Relaxed structures: ScZr2Al

In ScZr2Al, one Zr atom in 16 was replaced by Mn or Hf. All runs used one cell of 32 atoms, in which the atoms and the lattice relaxed.

ScZr2Al (P4/mmm), relaxed in PBEsol:
{"group": "P4/mmm", "cell": {"a": 4.325, "c": 4.333}, "sites": [["Al", "1c", 0.5, 0.5, 0], ["Sc", "1a", 0, 0, 0], ["Zr", "2e", 0, 0.5, 0.5]]}

Mn substituting for Zr in ScZr2Al (P4/mmm), 1 in 16, spin-polarized, relaxed in PBEsol:
{"group": "Immm", "cell": {"a": 8.532, "b": 8.657, "c": 17.338}, "sites": [["Al", "8l", 0, 0.2487, 0.1254], ["Al", "8l", 0, 0.2511, 0.3763], ["Mn", "2a", 0, 0, 0], ["Sc", "8m", 0.2425, 0, 0.1223], ["Sc", "8m", 0.2476, 0.5, 0.124], ["Zr", "2b", 0, 0.5, 0.5], ["Zr", "2c", 0, 0, 0.5], ["Zr", "2d", 0, 0.5, 0], ["Zr", "4i", 0, 0, 0.2538], ["Zr", "4j", 0, 0.5, 0.2526], ["Zr", "8k", 0.25, 0.25, 0.25], ["Zr", "8n", 0.2442, 0.245, 0]]}

Hf substituting for Zr in ScZr2Al (P4/mmm), 1 in 16, relaxed in PBEsol:
{"group": "Immm", "cell": {"a": 8.644, "b": 8.646, "c": 17.328}, "sites": [["Al", "8m", 0.249, 0.5, 0.1248], ["Al", "8m", 0.25, 0.5, 0.3751], ["Hf", "2d", 0, 0.5, 0], ["Sc", "8l", 0, 0.2496, 0.3751], ["Sc", "8l", 0, 0.2503, 0.1249], ["Zr", "2a", 0, 0, 0], ["Zr", "2b", 0, 0.5, 0.5], ["Zr", "2c", 0, 0, 0.5], ["Zr", "4i", 0, 0, 0.25], ["Zr", "4j", 0, 0.5, 0.2506], ["Zr", "8k", 0.25, 0.25, 0.25], ["Zr", "8n", 0.2492, 0.2508, 0]]}
